Relaxed structures: Ga5AlN3As3

In Ga5AlN3As3, one As atom in 9 (next to 1 Al and 3 Ga) was replaced by Ge or Sn. All runs used one cell of 36 atoms, in which the atoms and the lattice relaxed.

Ga5AlN3As3 (P31m), relaxed in HSE06:
{"group": "P31m", "cell": {"a": 6.177, "c": 6.0}, "sites": [["Al", "1a", 0, 0, 0.5511], ["As", "1a", 0, 0, 0.1403], ["As", "2b", "1/3", "2/3", 0.129], ["Ga", "2b", "1/3", "2/3", 0.5384], ["Ga", "3c", 0, 0.6706, 0.9501], ["N", "3c", 0, 0.6776, 0.6245]]}

Ge substituting for As (next to 1 Al and 3 Ga) in Ga5AlN3As3 (P31m), 1 in 9, relaxed in r2SCAN:
{"group": "R3m", "cell": {"a": 10.636, "c": 18.119}, "sites": [["Al", "3a", 0, 0, 0.1842], ["Al", "3a", 0, 0, 0.5172], ["Al", "3a", 0, 0, 0.8494], ["As", "3a", 0, 0, 0.3809], ["As", "3a", 0, 0, 0.7131], ["As", "18c", 0.0008, 0.3313, 0.0433], ["Ga", "9b", 0.1073, 0.2146, 0.9809], ["Ga", "9b", 0.1099, 0.2198, 0.3173], ["Ga", "9b", 0.1101, 0.2202, 0.6501], ["Ga", "18c", 0.0006, 0.3345, 0.8461], ["Ge", "3a", 0, 0, 0.0499], ["N", "9b", 0.1074, 0.2149, 0.5419], ["N", "9b", 0.108, 0.2159, 0.2098], ["N", "9b", 0.1081, 0.2161, 0.8732]]}

Ge substituting for As (next to 1 Al and 3 Ga) in Ga5AlN3As3 (P31m), 1 in 9, relaxed in PBEsol:
{"group": "R3m", "cell": {"a": 10.593, "c": 18.174}, "sites": [["Al", "3a", 0, 0, 0.1856], ["Al", "3a", 0, 0, 0.5178], ["Al", "3a", 0, 0, 0.8495], ["As", "3a", 0, 0, 0.3814], ["As", "3a", 0, 0, 0.7132], ["As", "18c", 0.0011, 0.3306, 0.0438], ["Ga", "9b", 0.1069, 0.2137, 0.9797], ["Ga", "9b", 0.1101, 0.2202, 0.3169], ["Ga", "9b", 0.1103, 0.2205, 0.6495], ["Ga", "18c", 0.0004, 0.3345, 0.8466], ["Ge", "3a", 0, 0, 0.051], ["N", "9b", 0.1078, 0.2156, 0.5415], ["N", "9b", 0.1082, 0.2165, 0.2096], ["N", "9b", 0.1082, 0.2165, 0.8725]]}

Ge substituting for As (next to 1 Al and 3 Ga) in Ga5AlN3As3 (P31m), 1 in 9, relaxed in HSE06:
{"group": "R3m", "cell": {"a": 10.629, "c": 18.157}, "sites": [["Al", "3a", 0, 0, 0.1848], ["Al", "3a", 0, 0, 0.5174], ["Al", "3a", 0, 0, 0.8493], ["As", "3a", 0, 0, 0.3811], ["As", "3a", 0, 0, 0.7131], ["As", "18c", 0.0008, 0.331, 0.0435], ["Ga", "9b", 0.1072, 0.2145, 0.9803], ["Ga", "9b", 0.11, 0.22, 0.3172], ["Ga", "9b", 0.1101, 0.2202, 0.6498], ["Ga", "18c", 0.0006, 0.3346, 0.8461], ["Ge", "3a", 0, 0, 0.0505], ["N", "9b", 0.1078, 0.2155, 0.5418], ["N", "9b", 0.1083, 0.2166, 0.873], ["N", "9b", 0.1083, 0.2166, 0.2099]]}

Sn substituting for As (next to 1 Al and 3 Ga) in Ga5AlN3As3 (P31m), 1 in 9, relaxed in r2SCAN (doubtful: the k-mesh, or the interpolation on it, may be too coarse):
{"group": "R3m", "cell": {"a": 10.672, "c": 18.274}, "sites": [["Al", "3a", 0, 0, 0.1936], ["Al", "3a", 0, 0, 0.517], ["Al", "3a", 0, 0, 0.8483], ["As", "3a", 0, 0, 0.3808], ["As", "3a", 0, 0, 0.7123], ["As", "18c", 0.0042, 0.3374, 0.7098], ["Ga", "9b", 0.1092, 0.5546, 0.6428], ["Ga", "9b", 0.1098, 0.2195, 0.6496], ["Ga", "9b", 0.1109, 0.2219, 0.3195], ["Ga", "18c", 0.0004, 0.3362, 0.8459], ["N", "9b", 0.1072, 0.2143, 0.5418], ["N", "9b", 0.1086, 0.2173, 0.2126], ["N", "9b", 0.1088, 0.2177, 0.8704], ["Sn", "3a", 0, 0, 0.0538]]}

Sn substituting for As (next to 1 Al and 3 Ga) in Ga5AlN3As3 (P31m), 1 in 9, relaxed in PBEsol:
{"group": "R3m", "cell": {"a": 10.601, "c": 18.409}, "sites": [["Al", "3a", 0, 0, 0.196], ["Al", "3a", 0, 0, 0.5173], ["Al", "3a", 0, 0, 0.8478], ["As", "3a", 0, 0, 0.3815], ["As", "3a", 0, 0, 0.7124], ["As", "18c", 0.0066, 0.3394, 0.7106], ["Ga", "9b", 0.1097, 0.2193, 0.6483], ["Ga", "9b", 0.1098, 0.5549, 0.6408], ["Ga", "9b", 0.1108, 0.5554, 0.9858], ["Ga", "18c", 0.003, 0.3334, 0.1801], ["N", "9b", 0.1072, 0.2144, 0.5413], ["N", "9b", 0.1085, 0.2171, 0.8695], ["N", "9b", 0.1087, 0.2174, 0.2128], ["Sn", "3a", 0, 0, 0.0558]]}

Sn substituting for As (next to 1 Al and 3 Ga) in Ga5AlN3As3 (P31m), 1 in 9, relaxed in HSE06:
{"group": "R3m", "cell": {"a": 10.661, "c": 18.309}, "sites": [["Al", "3a", 0, 0, 0.1941], ["Al", "3a", 0, 0, 0.5171], ["Al", "3a", 0, 0, 0.8485], ["As", "3a", 0, 0, 0.3808], ["As", "3a", 0, 0, 0.7124], ["As", "18c", 0.0046, 0.3376, 0.71], ["Ga", "9b", 0.1096, 0.5548, 0.6425], ["Ga", "9b", 0.1097, 0.2194, 0.6492], ["Ga", "9b", 0.1111, 0.2222, 0.3193], ["Ga", "18c", 0.0005, 0.3363, 0.846], ["N", "9b", 0.1076, 0.2151, 0.5416], ["N", "9b", 0.1091, 0.2181, 0.8704], ["N", "9b", 0.1091, 0.2182, 0.2125], ["Sn", "3a", 0, 0, 0.0545]]}
